Relaxed structures: Cu3V2O8

In Cu3V2O8, one V atom in 4 was replaced by Si, Ru or Ir. All runs used one cell of 26 atoms, in which the atoms and the lattice relaxed.

Si substituting for V in Cu3V2O8 (P-1), 1 in 4, spin-polarized, relaxed in r2SCAN:
26
Lattice="-3.0816 4.9915 -0.0552 -1.7446 -2.6007 5.9833 5.2156 2.4144 6.006" pbc="T T T"
Cu -0.037 0.038 0.036
O -2.259 3.686 1.001
O -0.011 2.534 2.132
O -2.727 2.227 3.641
O 2.376 2.244 3.789
O 0.164 -0.033 3.909
Cu 0.573 5.792 3.918
Cu -1.731 0.54 4.069
V -2.382 3.612 4.647
Si 2.66 3.605 4.679
O -0.725 3.786 4.982
O -1.395 1.33 5.771
O 0.698 6.308 5.752
Cu 0.211 2.365 5.895
O 1.811 3.381 6.087
O -0.282 -1.519 6.221
O 1.07 0.946 6.91
V 2.733 1.164 7.249
V -2.297 1.253 7.277
Cu 1.986 4.115 7.869
Cu 0.023 -0.796 8.006
O 0.182 4.811 7.998
O -1.853 2.669 8.18
O 3.08 2.535 8.274
O 0.468 2.305 9.857
O 2.53 1.168 11.027

Si substituting for V in Cu3V2O8 (P-1), 1 in 4, spin-polarized, relaxed in PBEsol (doubtful):
26
Lattice="-3.062 4.9575 -0.0412 -1.7321 -2.5656 5.9635 5.2237 2.4406 6.0249" pbc="T T T"
Cu -0.032 0.032 0.031
O -2.233 3.622 1.025
O 0.025 2.556 2.144
O -2.724 2.197 3.659
O 2.356 2.231 3.814
O 0.183 -0.039 3.916
Cu 0.549 5.759 3.954
Cu -1.729 0.505 4.07
V -2.343 3.573 4.668
Si 2.668 3.607 4.702
O -0.668 3.772 4.99
O -1.362 1.358 5.748
O 0.721 6.291 5.743
Cu 0.223 2.373 5.914
O 1.819 3.37 6.13
O -0.242 -1.506 6.237
O 1.065 0.979 6.918
V 2.745 1.229 7.239
V -2.269 1.301 7.271
Cu 2.039 4.187 7.881
Cu 0.053 -0.722 7.979
O 0.217 4.849 8.01
O -1.809 2.721 8.192
O 3.131 2.596 8.264
O 0.44 2.32 9.835
O 2.548 1.246 11.007

Si substituting for V in Cu3V2O8 (P-1), 1 in 4, spin-polarized, relaxed in HSE06:
26
Lattice="-3.0022 5.1616 -0.1414 -1.8416 -2.8784 6.1554 5.1873 2.4584 5.993" pbc="T T T"
Cu -0.038 0.046 0.047
O -2.132 3.935 0.902
O 0.057 2.732 2.047
O -2.781 2.153 3.7
O 2.391 2.257 3.778
Cu 0.654 5.951 3.852
O 0.044 -0.275 4.01
Cu -1.7 0.55 4.089
V -2.456 3.552 4.677
Si 2.631 3.623 4.677
O -0.835 3.715 5.011
O 0.779 6.504 5.723
O -1.401 1.236 5.857
Cu 0.191 2.337 5.925
O 1.751 3.42 6.068
O -0.417 -1.742 6.343
O 1.115 0.936 6.916
V 2.73 1.151 7.293
V -2.286 1.166 7.353
Cu 1.907 4.065 7.89
O 0.227 4.971 7.948
Cu -0.081 -1.055 8.179
O -1.868 2.579 8.243
O 3.032 2.535 8.294
O 0.381 2.054 10.026
O 2.398 0.874 11.238

Ru substituting for V in Cu3V2O8 (P-1), 1 in 4, spin-polarized, relaxed in r2SCAN (doubtful):
26
Lattice="-3.1893 4.9847 0.009 -1.8453 -2.5382 6.1065 5.311 2.4357 6.105" pbc="T T T"
O -2.279 3.511 0.988
O -0.009 2.403 2.081
O 2.355 2.185 3.724
O -2.789 2.286 3.768
O 0.14 0.017 4.023
Cu -1.616 0.761 4.099
Cu 0.24 5.521 4.178
Ru 2.753 3.545 4.835
V -2.465 3.654 4.805
O -0.771 3.869 5.127
O -1.465 1.4 5.931
O 3.634 1.538 5.891
Cu -5.001 2.421 6.126
Cu 0.095 2.455 6.169
O -3.414 3.448 6.267
O 1.684 3.502 6.325
O 1.032 1.048 7.172
V -2.427 1.21 7.417
V 2.728 1.275 7.434
Cu 0.022 -0.728 8.008
Cu 2.002 4.301 8.07
O 0.141 4.908 8.169
O -2.125 2.568 8.464
O 3.064 2.632 8.465
O 0.251 2.422 10.126
O 2.643 1.324 11.208

Ru substituting for V in Cu3V2O8 (P-1), 1 in 4, spin-polarized, relaxed in PBEsol (doubtful):
26
Lattice="-3.1834 4.959 0.0237 -1.8654 -2.522 6.1004 5.2884 2.433 6.08" pbc="T T T"
Cu -3.167 4.924 0.04
O -2.307 3.463 0.979
O 0.028 2.443 2.1
O 2.519 2.252 3.665
O -2.772 2.253 3.753
O 0.107 -0.023 4.053
Cu -1.636 0.72 4.123
Cu 0.108 5.44 4.241
V -2.476 3.586 4.832
Ru 2.719 3.607 4.804
O -0.758 3.842 5.132
O -1.5 1.436 5.931
O 3.631 1.511 5.867
Cu 0.097 2.428 6.14
O -3.448 3.39 6.294
O 1.669 3.463 6.295
O 1 1.018 7.111
V -2.465 1.238 7.424
V 2.711 1.264 7.409
Cu 0.036 -0.623 7.967
Cu 2.029 4.341 7.99
O 0.136 4.871 8.143
O 3.029 2.616 8.448
O -2.224 2.586 8.492
O 0.153 2.471 10.109
O 2.593 1.318 11.234

Ir substituting for V in Cu3V2O8 (P-1), 1 in 4, spin-polarized, relaxed in r2SCAN:
26
Lattice="-3.1776 5.0135 0.0186 -1.8011 -2.5158 6.0633 5.3411 2.4935 6.1402" pbc="T T T"
O -2.211 3.589 1.038
O 0.069 2.452 2.11
O 2.333 2.03 3.829
O -2.817 2.305 3.78
O 0.12 0.017 3.934
Cu -1.63 0.788 4.073
Cu 0.419 5.517 4.185
V -2.46 3.712 4.761
Ir 2.797 3.416 4.925
O -0.778 3.934 5.058
O -1.387 1.437 5.875
O 3.67 1.655 5.935
Cu -4.91 2.503 6.114
Cu 0.129 2.561 6.144
O -3.347 3.567 6.274
O 1.571 3.804 6.305
O 1.098 1.192 7.162
V -2.321 1.272 7.375
V 2.766 1.367 7.477
Cu 0.044 -0.801 8.061
Cu 1.965 4.316 8.134
O 0.167 5.032 8.253
O -1.949 2.661 8.356
O 3.106 2.766 8.453
O 0.363 2.404 10.08
O 2.744 1.392 11.17

Ir substituting for V in Cu3V2O8 (P-1), 1 in 4, spin-polarized, relaxed in PBEsol (doubtful):
26
Lattice="-3.1778 4.9608 0.0583 -1.8138 -2.4495 6.1137 5.3116 2.4968 6.1999" pbc="T T T"
Cu 0.037 0.017 0.054
O -2.293 3.525 1.063
O 0.048 2.457 2.122
O 2.432 2.115 3.748
O -2.754 2.32 3.82
O 0.14 0.049 4.058
Cu -1.647 0.742 4.17
Cu 0.268 5.452 4.266
Ir 2.757 3.453 4.933
V -2.428 3.667 4.874
O -0.719 3.925 5.198
O 3.627 1.681 5.948
O -1.439 1.498 5.958
Cu 0.121 2.535 6.254
O -3.367 3.498 6.368
O 1.683 3.589 6.467
O 1.024 1.128 7.246
V -2.386 1.333 7.46
V 2.719 1.406 7.534
Cu 0.067 -0.608 8.042
Cu 2.059 4.459 8.163
O 0.177 5.016 8.276
O -2.058 2.699 8.49
O 3.038 2.737 8.601
O 0.207 2.416 10.18
O 2.686 1.491 11.356
